Relaxed structures: CsPbI3

In CsPbI3, every I atom was replaced by F, Cl or Br. Each began in the structure of CsPbI3, and the atoms and the lattice relaxed within its symmetry.

CsPbI3 (Pm-3m), unstable to distortion according to a learned potential, relaxed in LAK (VASP):
{"group": "Pm-3m", "cell": {"a": 6.414}, "sites": [["Cs", "1b", 0.5, 0.5, 0.5], ["I", "3d", 0, 0, 0.5], ["Pb", "1a", 0, 0, 0]]}

CsPbI3 (Pm-3m), unstable to distortion according to a learned potential, relaxed in PBEsol+D3(BJ) (SIESTA):
{"group": "Pm-3m", "cell": {"a": 6.179}, "sites": [["Cs", "1b", 0.5, 0.5, 0.5], ["I", "3d", 0, 0, 0.5], ["Pb", "1a", 0, 0, 0]]}

CsPbF3 (Pm-3m), unstable to distortion according to a learned potential, relaxed in r2SCAN (VASP):
{"group": "Pm-3m", "cell": {"a": 4.832}, "sites": [["Cs", "1b", 0.5, 0.5, 0.5], ["F", "3d", 0, 0, 0.5], ["Pb", "1a", 0, 0, 0]]}

CsPbF3 (Pm-3m), unstable to distortion according to a learned potential, relaxed in LAK (VASP):
{"group": "Pm-3m", "cell": {"a": 4.826}, "sites": [["Cs", "1b", 0.5, 0.5, 0.5], ["F", "3d", 0, 0, 0.5], ["Pb", "1a", 0, 0, 0]]}

CsPbF3 (Pm-3m), unstable to distortion according to a learned potential, relaxed in PBEsol+D3(BJ) (SIESTA):
{"group": "Pm-3m", "cell": {"a": 4.781}, "sites": [["Cs", "1b", 0.5, 0.5, 0.5], ["F", "3d", 0, 0, 0.5], ["Pb", "1a", 0, 0, 0]]}

CsPbCl3 (Pm-3m), unstable to distortion according to a learned potential, relaxed in LAK (VASP):
{"group": "Pm-3m", "cell": {"a": 5.693}, "sites": [["Cl", "3d", 0, 0, 0.5], ["Cs", "1b", 0.5, 0.5, 0.5], ["Pb", "1a", 0, 0, 0]]}

CsPbCl3 (Pm-3m), unstable to distortion according to a learned potential, relaxed in PBEsol+D3(BJ) (SIESTA):
{"group": "Pm-3m", "cell": {"a": 5.579}, "sites": [["Cl", "3d", 0, 0, 0.5], ["Cs", "1b", 0.5, 0.5, 0.5], ["Pb", "1a", 0, 0, 0]]}

CsPbBr3 (Pm-3m), unstable to distortion according to a learned potential, relaxed in PBEsol+D3(BJ) (SIESTA):
{"group": "Pm-3m", "cell": {"a": 5.821}, "sites": [["Br", "3d", 0, 0, 0.5], ["Cs", "1b", 0.5, 0.5, 0.5], ["Pb", "1a", 0, 0, 0]]}

CsPbBr3 (Pm-3m), held on the lattice of CsPbI3, relaxed in r2SCAN (VASP):
{"group": "Pm-3m", "cell": {"a": 6.348}, "sites": [["Br", "3d", 0, 0, 0.5], ["Cs", "1b", 0.5, 0.5, 0.5], ["Pb", "1a", 0, 0, 0]]}

CsPbBr3 (Pm-3m), held on the lattice of CsPbI3, relaxed in LAK (VASP):
{"group": "Pm-3m", "cell": {"a": 6.414}, "sites": [["Br", "3d", 0, 0, 0.5], ["Cs", "1b", 0.5, 0.5, 0.5], ["Pb", "1a", 0, 0, 0]]}

CsPbBr3 (Pm-3m), held on the lattice of CsPbI3, relaxed in PBEsol+D3(BJ) (SIESTA):
{"group": "Pm-3m", "cell": {"a": 6.178}, "sites": [["Br", "3d", 0, 0, 0.5], ["Cs", "1b", 0.5, 0.5, 0.5], ["Pb", "1a", 0, 0, 0]]}
